Relaxed structures: Mg14CrGa

One point defect at a time was put into Mg14CrGa: Mg vacancy (next to 12 Mg); Ga interstitial; H interstitial. The perfect cell has 32 atoms. Its lattice was held, and the atoms relaxed.

Mg14CrGa (P-6m2), spin-polarized, relaxed in PBEsol:
{"group": "P-6m2", "cell": {"a": 6.262, "c": 9.988}, "sites": [["Cr", "1a", 0, 0, 0], ["Ga", "1b", 0, 0, 0.5], ["Mg", "2i", "2/3", "1/3", 0.2504], ["Mg", "3j", 0.0014, 0.5007, 0], ["Mg", "3k", 0.5004, 0.0007, 0.5], ["Mg", "6n", 0.1622, 0.3244, 0.2493]]}

A neutral Mg vacancy (next to 12 Mg) in Mg14CrGa (P-6m2), 32-atom cell, spin-polarized, relaxed in PBEsol:
{"group": "P3m1", "cell": {"a": 6.262, "c": 19.976}, "sites": [["Cr", "1b", "1/3", "2/3", 0.0018], ["Cr", "1b", "1/3", "2/3", 0.4992], ["Ga", "1b", "1/3", "2/3", 0.2481], ["Ga", "1b", "1/3", "2/3", 0.7501], ["Mg", "1a", 0, 0, 0.3728], ["Mg", "1a", 0, 0, 0.6252], ["Mg", "1a", 0, 0, 0.8771], ["Mg", "3d", 0.0077, 0.5038, 0.877], ["Mg", "3d", 0.0079, 0.504, 0.3733], ["Mg", "3d", 0.0084, 0.5042, 0.6246], ["Mg", "3d", 0.0114, 0.5057, 0.1249], ["Mg", "3d", 0.3279, 0.164, 0.2471], ["Mg", "3d", 0.3297, 0.1649, 0.0034], ["Mg", "3d", 0.3325, 0.1662, 0.751], ["Mg", "3d", 0.334, 0.167, 0.4988]]}

A neutral Ga interstitial in Mg14CrGa (P-6m2), 32-atom cell, spin-polarized, relaxed in PBEsol:
33
Lattice="6.2625 0 0 -3.1312 5.4234 0 0 0 19.9763" pbc="T T T"
Mg 6.257 0.003 2.39
Mg -1.563 2.771 2.383
Mg 1.493 2.754 2.41
Mg -0.05 5.391 2.383
Mg 4.675 0.916 4.672
Ga -0.062 3.652 4.763
Mg 1.443 1.017 4.895
Mg 2.972 3.665 4.895
Mg 3.268 0.054 6.995
Mg 4.719 2.566 6.995
Mg -3.037 5.369 7.448
Mg 1.462 2.772 7.761
Ga -1.01 4.199 8.856
Mg 4.743 0.878 9.949
Mg 1.64 0.934 10.274
Mg 3.142 3.536 10.274
Cr 0.35 3.413 10.607
Mg -3.097 5.404 12.638
Mg -1.423 2.68 12.709
Mg 0.099 5.316 12.709
Mg 1.674 2.649 12.854
Mg 4.774 0.86 15.129
Mg 1.634 0.825 15.155
Ga 0.073 3.574 15.172
Mg 3.234 3.596 15.155
Mg 1.56 2.715 17.544
Mg -1.477 2.712 17.563
Mg 0.044 5.347 17.563
Mg -3.094 5.402 17.563
Mg 1.569 0.914 19.961
Mg 4.694 0.905 19.972
Cr 0.007 3.612 19.966
Mg 3.124 3.608 19.961

A neutral H interstitial in Mg14CrGa (P-6m2), 32-atom cell, spin-polarized, relaxed in PBEsol:
33
Lattice="6.2625 0 0 -3.1312 5.4234 0 0 0 19.9763" pbc="T T T"
Mg 1.573 0.952 0.029
Mg 4.689 0.952 0.029
Cr 0 3.661 0.033
Mg 3.131 3.655 0.028
Mg 0 0.049 2.53
Mg -1.524 2.782 2.518
Mg 1.524 2.782 2.518
Mg 0 5.422 2.521
Mg 1.562 0.95 5.03
Mg 4.701 0.95 5.03
Ga 0 3.671 5.038
Mg 3.131 3.662 5.007
Mg 0 0.006 7.495
Mg 3.131 0.015 7.545
Mg -1.534 2.786 7.524
Mg 1.534 2.786 7.524
H 0 2.165 9.046
Mg 1.58 0.946 10.037
Mg 4.683 0.946 10.037
Cr 0 3.63 9.994
Mg 3.131 3.668 10.021
Mg 0 0.05 12.527
Mg -1.523 2.785 12.5
Mg 1.523 2.785 12.5
Mg 0 5.412 12.513
Mg 1.562 0.951 15.012
Mg 4.7 0.951 15.012
Ga 0 3.661 15.008
Mg 3.131 3.668 15.009
Mg 0 0.046 17.503
Mg 3.131 0 17.514
Mg -1.525 2.782 17.513
Mg 1.525 2.782 17.513
